Relaxed structures: RuBiSb

Films of RuBiSb were cut with (010), (100) or (110) faces. Each has the bulk's composition, and bare surfaces. Indices refer to the conventional cell of the ordered crystal (P21/c). The in-plane lattice was held at the bulk's, and all atoms relaxed.

RuBiSb (P21/c), relaxed in PBEsol (VASP):
{"group": "P2_1/c", "cell": {"a": 6.471, "b": 6.782, "c": 6.882, "beta": 117.99}, "sites": [["Bi", "4e", 0.34, 0.6416, 0.6756], ["Ru", "4e", 0.242, 0.006, 0.4927], ["Sb", "4e", 0.1546, 0.1476, 0.8061]]}

The (010) surface of RuBiSb (P21/c), 10.2 Å film, relaxed in r2SCAN (VASP):
18
Lattice="6.921 -0.0248 0 -3.0752 5.7851 0 0 0 21.7847" pbc="T T F"
Sb 5.019 0.836 6.442
Bi 3.594 3.757 6.394
Ru 2.726 1.413 7.604
Ru 1.21 4.402 7.645
Bi 0.163 1.954 8.388
Sb -1.312 4.869 8.414
Sb 2.246 4.902 9.87
Bi 3.64 1.956 9.975
Ru 6.134 1.373 10.934
Ru -2.288 4.387 10.85
Bi 0.206 3.804 11.81
Sb 1.599 0.858 11.915
Sb 5.158 0.892 13.37
Bi 3.682 3.806 13.397
Ru 2.636 1.358 14.139
Ru 1.119 4.348 14.181
Sb -1.173 4.924 15.343
Bi 0.251 2.003 15.39

The (010) surface of RuBiSb (P21/c), 10.2 Å film, relaxed in PBEsol (VASP):
18
Lattice="6.882 0.0002 0 -3.0373 5.7143 0 0 0 21.7847" pbc="T T F"
Bi 3.582 3.724 6.427
Sb 4.983 0.843 6.47
Ru 2.702 1.406 7.625
Ru 1.211 4.35 7.657
Bi 0.16 1.934 8.417
Sb -1.29 4.81 8.443
Sb 2.267 4.869 9.848
Bi 3.61 1.943 9.986
Ru 6.098 1.39 10.934
Ru -2.253 4.325 10.851
Bi 0.235 3.771 11.798
Sb 1.578 0.846 11.937
Sb 5.135 0.904 13.342
Bi 3.685 3.78 13.368
Ru 2.634 1.364 14.127
Ru 1.142 4.308 14.16
Sb -1.138 4.871 15.315
Bi 0.262 1.99 15.358

The (100) surface of RuBiSb (P21/c), 11.4 Å film, relaxed in r2SCAN (VASP):
24
Lattice="6.8411 0 0 0 6.921 0 0 0 22.6006" pbc="T T F"
Bi 5.821 3.177 6.472
Bi 4.441 6.638 6.472
Ru 3.444 2.157 7.166
Ru 6.818 5.618 7.166
Sb 1.024 1.08 7.414
Sb 2.397 4.54 7.414
Sb 4.437 1.396 9.367
Sb 5.825 4.857 9.367
Ru 6.806 0.394 9.813
Ru 3.456 3.855 9.813
Bi 0.975 2.842 10.349
Bi 2.445 6.302 10.349
Bi 4.396 2.862 12.251
Bi 5.866 6.322 12.251
Ru 0.035 1.848 12.787
Ru 3.386 5.309 12.787
Sb 2.404 0.846 13.234
Sb 1.016 4.307 13.234
Sb 5.818 1.163 15.187
Sb 4.444 4.624 15.187
Ru 3.397 0.086 15.435
Ru 0.023 3.546 15.435
Bi 2.4 2.526 16.129
Bi 1.02 5.986 16.129

The (100) surface of RuBiSb (P21/c), 11.4 Å film, relaxed in PBEsol (VASP):
24
Lattice="6.7821 0 0 0 6.882 0 0 0 22.6006" pbc="T T F"
Bi 5.767 3.216 6.522
Bi 4.406 6.657 6.522
Ru 3.412 2.191 7.216
Ru 6.761 5.632 7.216
Sb 1.026 1.106 7.44
Sb 2.365 4.547 7.44
Sb 4.415 1.409 9.394
Sb 5.758 4.85 9.394
Ru 6.752 0.399 9.835
Ru 3.421 3.84 9.835
Bi 0.97 2.829 10.348
Bi 2.421 6.27 10.348
Bi 4.361 2.842 12.253
Bi 5.812 6.283 12.253
Ru 0.03 1.832 12.765
Ru 3.361 5.273 12.765
Sb 2.367 0.821 13.207
Sb 1.024 4.262 13.207
Sb 5.756 1.124 15.16
Sb 4.417 4.565 15.16
Ru 3.37 0.039 15.384
Ru 0.021 3.48 15.384
Bi 2.376 2.456 16.079
Bi 1.015 5.897 16.079

The (110) surface of RuBiSb (P21/c), 8.7 Å film, relaxed in r2SCAN (VASP):
24
Lattice="6.921 -0.016 0 -3.0752 8.9593 0 0 0 21.5797" pbc="T T F"
Bi 3.899 3.997 6.27
Bi 3.547 7.042 7.162
Sb 1.929 0.179 7.643
Ru -0.887 3.532 7.768
Ru 1.157 8.066 7.827
Sb 1.629 4.012 8.356
Sb 5.227 1.287 8.653
Ru 0.852 1.676 9.487
Sb 5.025 5.051 9.492
Ru 2.673 6.142 9.658
Bi 0.137 7.21 10.057
Bi 3.213 2.083 10.752
Bi 3.684 8.372 10.827
Bi -0.161 3.261 11.523
Ru 4.224 4.313 11.921
Sb 1.872 5.404 12.087
Ru -0.877 8.795 12.092
Sb 4.745 0.209 12.927
Sb -1.653 6.459 13.224
Ru 5.74 2.389 13.752
Ru 0.863 6.939 13.812
Sb 1.122 1.333 13.937
Bi 3.35 3.413 14.417
Bi 2.997 6.458 15.31

The (110) surface of RuBiSb (P21/c), 8.7 Å film, relaxed in PBEsol (VASP):
24
Lattice="6.882 0.0001 0 -3.0373 8.8685 0 0 0 21.5797" pbc="T T F"
Bi 3.991 3.955 6.353
Bi 3.595 6.97 7.19
Sb 1.965 0.126 7.698
Ru -0.808 3.454 7.856
Ru 1.215 7.909 7.869
Sb 1.667 3.992 8.38
Sb 5.237 1.217 8.637
Ru 0.89 1.631 9.487
Sb 5.004 5.018 9.503
Ru 2.659 6.1 9.668
Bi 0.133 7.144 10.108
Bi 3.227 2.06 10.736
Bi 3.655 8.313 10.844
Bi -0.133 3.229 11.472
Ru 4.223 4.273 11.912
Sb 1.878 5.355 12.077
Ru -0.89 8.742 12.092
Sb 4.683 0.287 12.943
Sb -1.666 6.381 13.2
Ru 5.667 2.464 13.71
Ru 0.808 6.919 13.724
Sb 1.073 1.378 13.882
Bi 3.287 3.403 14.389
Bi 2.891 6.418 15.226
